Relaxed structures: Co3PtNi2

In Co3PtNi2, every Pt atom was replaced by Pd or Ir. Each began in the structure of Co3PtNi2, and the atoms and the lattice relaxed within its symmetry.

Co3PtNi2 (P2/m), spin-polarized, relaxed in r2SCAN:
{"group": "P2/m", "cell": {"a": 4.444, "b": 2.55, "c": 6.18, "beta": 91.63}, "sites": [["Co", "1f", 0, 0.5, 0.5], ["Co", "2n", 0.3307, 0.5, 0.8448], ["Ni", "2m", 0.158, 0, 0.1619], ["Pt", "1g", 0.5, 0, 0.5]]}

Co3PtNi2 (P2/m), spin-polarized, relaxed in r2SCAN+rVV10:
{"group": "P2/m", "cell": {"a": 4.427, "b": 2.542, "c": 6.158, "beta": 91.59}, "sites": [["Co", "1f", 0, 0.5, 0.5], ["Co", "2n", 0.3306, 0.5, 0.8449], ["Ni", "2m", 0.158, 0, 0.1621], ["Pt", "1g", 0.5, 0, 0.5]]}

Co3PdNi2 (P2/m), spin-polarized, relaxed in PBEsol:
{"group": "P2/m", "cell": {"a": 4.387, "b": 2.512, "c": 6.118, "beta": 91.29}, "sites": [["Co", "1f", 0, 0.5, 0.5], ["Co", "2n", 0.3297, 0.5, 0.845], ["Ni", "2m", 0.1582, 0, 0.1637], ["Pd", "1g", 0.5, 0, 0.5]]}

Co3PdNi2 (P2/m), spin-polarized, relaxed in r2SCAN+rVV10:
{"group": "P2/m", "cell": {"a": 4.442, "b": 2.506, "c": 6.151, "beta": 92.13}, "sites": [["Co", "1f", 0, 0.5, 0.5], ["Co", "2n", 0.3299, 0.5, 0.845], ["Ni", "2m", 0.1578, 0, 0.1634], ["Pd", "1g", 0.5, 0, 0.5]]}

Co3PdNi2 (P2/m), spin-polarized, relaxed in HSE06:
{"group": "P2/m", "cell": {"a": 4.456, "b": 2.629, "c": 6.468, "beta": 95.12}, "sites": [["Co", "1f", 0, 0.5, 0.5], ["Co", "2n", 0.3127, 0.5, 0.1568], ["Ni", "2m", 0.1791, 0, 0.8309], ["Pd", "1g", 0.5, 0, 0.5]]}

Co3IrNi2 (P2/m), spin-polarized, relaxed in PBEsol:
{"group": "P2/m", "cell": {"a": 4.345, "b": 2.523, "c": 6.106, "beta": 90.13}, "sites": [["Co", "1f", 0, 0.5, 0.5], ["Co", "2n", 0.3313, 0.5, 0.8409], ["Ir", "1g", 0.5, 0, 0.5], ["Ni", "2m", 0.1596, 0, 0.1632]]}

Co3IrNi2 (P2/m), spin-polarized, relaxed in r2SCAN+rVV10:
{"group": "P2/m", "cell": {"a": 4.378, "b": 2.529, "c": 6.144, "beta": 90.7}, "sites": [["Co", "1f", 0, 0.5, 0.5], ["Co", "2n", 0.3314, 0.5, 0.8424], ["Ir", "1g", 0.5, 0, 0.5], ["Ni", "2m", 0.1587, 0, 0.1626]]}
